Relaxed structures: HfNbCN

In HfNbCN, one C atom in 8 was replaced by B or O. All runs used one cell of 32 atoms, in which the atoms and the lattice relaxed.

B substituting for C in HfNbCN (P-6m2), 1 in 8, relaxed in PBEsol (VASP):
{"group": "P3m1", "cell": {"a": 6.222, "c": 10.77}, "sites": [["B", "1a", 0, 0, 0.1181], ["C", "1a", 0, 0, 0.8807], ["C", "3d", 0, 0.5, 0.1216], ["C", "3d", 0.5007, 0.0015, 0.8769], ["Hf", "1b", "1/3", "2/3", 0.2423], ["Hf", "1b", "1/3", "2/3", 0.7554], ["Hf", "3d", 0.3326, 0.1663, 0.7567], ["Hf", "3d", 0.3373, 0.1686, 0.2451], ["N", "1a", 0, 0, 0.381], ["N", "1a", 0, 0, 0.6205], ["N", "3d", 0.0002, 0.5001, 0.6203], ["N", "3d", 0.0016, 0.5008, 0.3807], ["Nb", "1c", "2/3", "1/3", 0.0001], ["Nb", "1c", "2/3", "1/3", 0.5012], ["Nb", "3d", 0.1666, 0.3332, 0.5001], ["Nb", "3d", 0.1692, 0.3385, 0.9989]]}

O substituting for C in HfNbCN (P-6m2), 1 in 8, relaxed in PBEsol (VASP):
{"group": "P3m1", "cell": {"a": 6.172, "c": 10.836}, "sites": [["C", "1a", 0, 0, 0.8803], ["C", "3d", 0.0011, 0.5006, 0.1222], ["C", "3d", 0.0024, 0.5012, 0.8778], ["Hf", "1b", "1/3", "2/3", 0.2428], ["Hf", "1b", "1/3", "2/3", 0.7536], ["Hf", "3d", 0.3335, 0.1668, 0.7552], ["Hf", "3d", 0.3398, 0.1699, 0.2485], ["N", "1a", 0, 0, 0.3761], ["N", "1a", 0, 0, 0.6188], ["N", "3d", 0.5001, 0.0002, 0.6193], ["N", "3d", 0.5014, 0.0029, 0.3801], ["Nb", "1c", "2/3", "1/3", 0.0007], ["Nb", "1c", "2/3", "1/3", 0.5017], ["Nb", "3d", 0.1666, 0.3332, 0.4993], ["Nb", "3d", 0.1684, 0.3369, 0.9964], ["O", "1a", 0, 0, 0.1295]]}
